Relaxed structures: MoTe2

In MoTe2, one Mo atom in 12 (site 2 of 3) was replaced by Sc, Sb or Ta. All runs used one cell of 36 atoms, in which the atoms and the lattice relaxed.

Sc substituting for Mo (site 2 of 3) in MoTe2 (P-6m2), 1 in 12, spin-polarized, relaxed in r2SCAN+rVV10:
{"group": "P-62m", "cell": {"a": 6.201, "c": 28.538}, "sites": [["Mo", "2d", "1/3", "2/3", 0.5], ["Mo", "3f", 0, 0.3334, 0], ["Mo", "6i", 0, 0.3336, 0.2515], ["Sc", "1b", 0, 0, 0.5], ["Te", "2e", 0, 0, 0.0624], ["Te", "4h", "1/3", "2/3", 0.0624], ["Te", "6i", 0, 0.3493, 0.4355], ["Te", "6i", 0, 0.6668, 0.1892], ["Te", "6i", 0, 0.6672, 0.3139]]}

Sc substituting for Mo (site 2 of 3) in MoTe2 (P-6m2), 1 in 12, spin-polarized, relaxed in rVV10:
{"group": "P-62m", "cell": {"a": 6.303, "c": 28.353}, "sites": [["Mo", "2d", "1/3", "2/3", 0.5], ["Mo", "3f", 0, 0.3333, 0], ["Mo", "6i", 0, 0.3336, 0.2515], ["Sc", "1b", 0, 0, 0.5], ["Te", "2e", 0, 0, 0.0638], ["Te", "4h", "1/3", "2/3", 0.0638], ["Te", "6i", 0, 0.3471, 0.4343], ["Te", "6i", 0, 0.6668, 0.1878], ["Te", "6i", 0, 0.6672, 0.3153]]}

Sb substituting for Mo (site 2 of 3) in MoTe2 (P-6m2), 1 in 12, relaxed in r2SCAN+rVV10:
{"group": "P-62m", "cell": {"a": 6.233, "c": 28.571}, "sites": [["Mo", "2d", "1/3", "2/3", 0.5], ["Mo", "3f", 0, 0.3333, 0], ["Mo", "6i", 0, 0.3336, 0.2504], ["Sb", "1b", 0, 0, 0.5], ["Te", "2e", 0, 0, 0.0621], ["Te", "4h", "1/3", "2/3", 0.0621], ["Te", "6i", 0, 0.3659, 0.4349], ["Te", "6i", 0, 0.6668, 0.1884], ["Te", "6i", 0, 0.667, 0.3125]]}

Sb substituting for Mo (site 2 of 3) in MoTe2 (P-6m2), 1 in 12, relaxed in rVV10:
{"group": "P-62m", "cell": {"a": 6.343, "c": 28.446}, "sites": [["Mo", "2d", "1/3", "2/3", 0.5], ["Mo", "3f", 0, 0.3333, 0], ["Mo", "6i", 0, 0.3337, 0.2495], ["Sb", "1b", 0, 0, 0.5], ["Te", "2e", 0, 0, 0.0633], ["Te", "4h", "1/3", "2/3", 0.0633], ["Te", "6i", 0, 0.3675, 0.4334], ["Te", "6i", 0, 0.6668, 0.1863], ["Te", "6i", 0, 0.6671, 0.3129]]}

Ta substituting for Mo (site 2 of 3) in MoTe2 (P-6m2), 1 in 12, relaxed in r2SCAN+rVV10:
{"group": "P-62m", "cell": {"a": 6.168, "c": 28.557}, "sites": [["Mo", "2d", "1/3", "2/3", 0.5], ["Mo", "3f", 0, 0.6667, 0], ["Mo", "6i", 0, 0.6665, 0.2528], ["Ta", "1b", 0, 0, 0.5], ["Te", "2e", 0, 0, 0.0626], ["Te", "4h", "1/3", "2/3", 0.0626], ["Te", "6i", 0, 0.333, 0.3154], ["Te", "6i", 0, 0.3333, 0.1903], ["Te", "6i", 0, 0.6609, 0.4367]]}

Ta substituting for Mo (site 2 of 3) in MoTe2 (P-6m2), 1 in 12, relaxed in rVV10:
{"group": "P-62m", "cell": {"a": 6.269, "c": 28.473}, "sites": [["Mo", "2d", "1/3", "2/3", 0.5], ["Mo", "3f", 0, "1/3", 0], ["Mo", "6i", 0, 0.3335, 0.2521], ["Ta", "1b", 0, 0, 0.5], ["Te", "2e", 0, 0, 0.0638], ["Te", "4h", "1/3", "2/3", 0.0638], ["Te", "6i", 0, 0.3389, 0.4355], ["Te", "6i", 0, 0.6667, 0.1883], ["Te", "6i", 0, 0.667, 0.3159]]}
